Relaxed structures: Be2Cu

In Be2Cu, every Be atom was replaced by Zn or Hf. Each began in the structure of Be2Cu, and the atoms and the lattice relaxed within its symmetry.

Be2Cu (Fd-3m), relaxed in PBE (Quantum ESPRESSO):
{"group": "Fd-3m", "origin": 2, "cell": {"a": 5.993}, "sites": [["Be", "16d", 0, 0, 0.5], ["Cu", "8a", 0.125, 0.125, 0.125]]}

Zn2Cu (Fd-3m), unstable to distortion according to a learned potential, relaxed in PBE (Quantum ESPRESSO):
{"group": "Fd-3m", "origin": 2, "cell": {"a": 6.952}, "sites": [["Cu", "8a", 0.125, 0.125, 0.125], ["Zn", "16d", 0, 0, 0.5]]}

Hf2Cu (Fd-3m), unstable to distortion according to a learned potential, relaxed in PBE (Quantum ESPRESSO):
{"group": "Fd-3m", "origin": 2, "cell": {"a": 7.924}, "sites": [["Cu", "8a", 0.125, 0.125, 0.125], ["Hf", "16d", 0, 0, 0.5]]}
